Relaxed structures: TaNb4Mo

A uniaxial stress strained TaNb4Mo along [100]. Positive strain is tensile. Indices refer to the conventional cell of the ordered crystal (Cmmm). The atoms and the rest of the lattice relaxed, so that the only stress is the imposed one.

TaNb4Mo (Cmmm), relaxed in rVV10 (VASP):
{"group": "Cmmm", "cell": {"a": 3.308, "b": 14.124, "c": 4.688}, "sites": [["Mo", "2c", 0, 0.5, 0.5], ["Nb", "4i", 0, 0.3325, 0], ["Nb", "4j", 0, 0.1614, 0.5], ["Ta", "2a", 0, 0, 0]]}

TaNb4Mo (Cmmm), relaxed in HSE06 (our DFT code):
{"group": "Cmmm", "cell": {"a": 3.264, "b": 13.601, "c": 4.7}, "sites": [["Mo", "2c", 0, 0.5, 0.5], ["Nb", "4i", 0, 0.3308, 0], ["Nb", "4j", 0, 0.1592, 0.5], ["Ta", "2a", 0, 0, 0]]}

TaNb4Mo (Cmmm), -2% uniaxial strain along [100], relaxed in r2SCAN (our DFT code):
{"group": "Cmmm", "cell": {"a": 3.2, "b": 14.072, "c": 4.653}, "sites": [["Mo", "2c", 0, 0.5, 0.5], ["Nb", "4i", 0, 0.3325, 0], ["Nb", "4j", 0, 0.1606, 0.5], ["Ta", "2a", 0, 0, 0]]}

TaNb4Mo (Cmmm), -2% uniaxial strain along [100], relaxed in PBEsol (our DFT code):
{"group": "Cmmm", "cell": {"a": 3.175, "b": 13.919, "c": 4.618}, "sites": [["Mo", "2c", 0, 0.5, 0.5], ["Nb", "4i", 0, 0.3325, 0], ["Nb", "4j", 0, 0.1613, 0.5], ["Ta", "2a", 0, 0, 0]]}

TaNb4Mo (Cmmm), -2% uniaxial strain along [100], relaxed in HSE06 (our DFT code):
{"group": "Cmmm", "cell": {"a": 3.199, "b": 13.809, "c": 4.697}, "sites": [["Mo", "2c", 0, 0.5, 0.5], ["Nb", "4i", 0, 0.331, 0], ["Nb", "4j", 0, 0.1597, 0.5], ["Ta", "2a", 0, 0, 0]]}

TaNb4Mo (Cmmm), -1% uniaxial strain along [100], relaxed in r2SCAN (our DFT code):
{"group": "Cmmm", "cell": {"a": 3.232, "b": 13.992, "c": 4.642}, "sites": [["Mo", "2c", 0, 0.5, 0.5], ["Nb", "4i", 0, 0.3323, 0], ["Nb", "4j", 0, 0.1606, 0.5], ["Ta", "2a", 0, 0, 0]]}

TaNb4Mo (Cmmm), -1% uniaxial strain along [100], relaxed in PBEsol (our DFT code):
{"group": "Cmmm", "cell": {"a": 3.207, "b": 13.847, "c": 4.607}, "sites": [["Mo", "2c", 0, 0.5, 0.5], ["Nb", "4i", 0, 0.3323, 0], ["Nb", "4j", 0, 0.1613, 0.5], ["Ta", "2a", 0, 0, 0]]}

TaNb4Mo (Cmmm), -1% uniaxial strain along [100], relaxed in HSE06 (our DFT code):
{"group": "Cmmm", "cell": {"a": 3.231, "b": 13.665, "c": 4.708}, "sites": [["Mo", "2c", 0, 0.5, 0.5], ["Nb", "4i", 0, 0.3307, 0], ["Nb", "4j", 0, 0.1595, 0.5], ["Ta", "2a", 0, 0, 0]]}

TaNb4Mo (Cmmm), +1% uniaxial strain along [100], relaxed in r2SCAN (our DFT code):
{"group": "Cmmm", "cell": {"a": 3.298, "b": 13.785, "c": 4.646}, "sites": [["Mo", "2c", 0, 0.5, 0.5], ["Nb", "4i", 0, 0.3318, 0], ["Nb", "4j", 0, 0.1605, 0.5], ["Ta", "2a", 0, 0, 0]]}

TaNb4Mo (Cmmm), +1% uniaxial strain along [100], relaxed in PBEsol (our DFT code):
{"group": "Cmmm", "cell": {"a": 3.272, "b": 13.723, "c": 4.585}, "sites": [["Mo", "2c", 0, 0.5, 0.5], ["Nb", "4i", 0, 0.3321, 0], ["Nb", "4j", 0, 0.1613, 0.5], ["Ta", "2a", 0, 0, 0]]}

TaNb4Mo (Cmmm), +1% uniaxial strain along [100], relaxed in HSE06 (our DFT code):
{"group": "Cmmm", "cell": {"a": 3.296, "b": 13.559, "c": 4.687}, "sites": [["Mo", "2c", 0, 0.5, 0.5], ["Nb", "4i", 0, 0.331, 0], ["Nb", "4j", 0, 0.1591, 0.5], ["Ta", "2a", 0, 0, 0]]}

TaNb4Mo (Cmmm), +2% uniaxial strain along [100], relaxed in r2SCAN (our DFT code):
{"group": "Cmmm", "cell": {"a": 3.33, "b": 13.697, "c": 4.647}, "sites": [["Mo", "2c", 0, 0.5, 0.5], ["Nb", "4i", 0, 0.3317, 0], ["Nb", "4j", 0, 0.1605, 0.5], ["Ta", "2a", 0, 0, 0]]}

TaNb4Mo (Cmmm), +2% uniaxial strain along [100], relaxed in PBEsol (our DFT code):
{"group": "Cmmm", "cell": {"a": 3.304, "b": 13.685, "c": 4.569}, "sites": [["Mo", "2c", 0, 0.5, 0.5], ["Nb", "4i", 0, 0.332, 0], ["Nb", "4j", 0, 0.1613, 0.5], ["Ta", "2a", 0, 0, 0]]}

TaNb4Mo (Cmmm), +2% uniaxial strain along [100], relaxed in rVV10 (VASP):
{"group": "Cmmm", "cell": {"a": 3.374, "b": 13.993, "c": 4.669}, "sites": [["Mo", "2c", 0, 0.5, 0.5], ["Nb", "4i", 0, 0.3323, 0], ["Nb", "4j", 0, 0.1614, 0.5], ["Ta", "2a", 0, 0, 0]]}

TaNb4Mo (Cmmm), +2% uniaxial strain along [100], relaxed in HSE06 (our DFT code):
{"group": "Cmmm", "cell": {"a": 3.329, "b": 13.534, "c": 4.669}, "sites": [["Mo", "2c", 0, 0.5, 0.5], ["Nb", "4i", 0, 0.331, 0], ["Nb", "4j", 0, 0.1592, 0.5], ["Ta", "2a", 0, 0, 0]]}

TaNb4Mo (Cmmm), +2% uniaxial strain along [100], other dimensions held, relaxed in r2SCAN (our DFT code):
{"group": "Cmmm", "cell": {"a": 3.33, "b": 13.912, "c": 4.636}, "sites": [["Mo", "2c", 0, 0.5, 0.5], ["Nb", "4i", 0, 0.332, 0], ["Nb", "4j", 0, 0.1604, 0.5], ["Ta", "2a", 0, 0, 0]]}

TaNb4Mo (Cmmm), +2% uniaxial strain along [100], other dimensions held, relaxed in PBEsol (our DFT code):
{"group": "Cmmm", "cell": {"a": 3.304, "b": 13.78, "c": 4.596}, "sites": [["Mo", "2c", 0, 0.5, 0.5], ["Nb", "4i", 0, 0.3321, 0], ["Nb", "4j", 0, 0.1611, 0.5], ["Ta", "2a", 0, 0, 0]]}

TaNb4Mo (Cmmm), +2% uniaxial strain along [100], other dimensions held, relaxed in HSE06 (our DFT code):
{"group": "Cmmm", "cell": {"a": 3.329, "b": 13.605, "c": 4.698}, "sites": [["Mo", "2c", 0, 0.5, 0.5], ["Nb", "4i", 0, 0.331, 0], ["Nb", "4j", 0, 0.1588, 0.5], ["Ta", "2a", 0, 0, 0]]}
